Tetragonal IrPd3Si4 from first principles

IrPd3Si4 was built from PtNi3Si4 (Pmm2; itself made from NiSi by substitution) by replacing Ni by Pd, then replacing Pt by Ir.

Method
PBE: plane-wave DFT (VASP), gave the structure
SevenNet-l3i5: machine-learned potential, relaxed for itself

Computing times, on virtual CPUs of a shared server
Method | k-points | One run
PBE (VASP) | 11×11×4 | 80 s on 1 CPU
r2SCAN (VASP) | 11×11×4 | 3.2 min on 1 CPU
SevenNet-l3i5 | n/a | under 1 s on 1 CPU
One run is the wall time to compute the 8-atom cell from scratch, at fixed geometry with those k-points, plus any analysis of its bands, orbitals and charges, which differs between methods.

The density of states is a broadened average over interpolated bands, and can be 20% or more from the value at the Fermi level itself.

Structure
The crystal is tetragonal (P4mm). Its primitive cell in POSCAR format:
IrPd3Si4
1.0
3.3665 0 0
0 3.3665 0
0 0 10.1062
Si Pd Ir
4 3 1
Direct
0 0 0.0756
0.5 0.5 0.4212
0 0 0.5832
0.5 0.5 0.9188
0 0 0.3347
0.5 0.5 0.1664
0.5 0.5 0.6619
0 0 0.8383

Properties
Property | PBE | SevenNet-l3i5
Formation energy (eV/atom) | −0.518 | −0.453
Volume per atom (Å³) | 14.32 | 14.52
Density of states at E_F (states/eV per atom) | 0.21 | n/a

It has no band gap in PBE.

Stability
At 0 K, SevenNet-l3i5 finds it unstable against strain.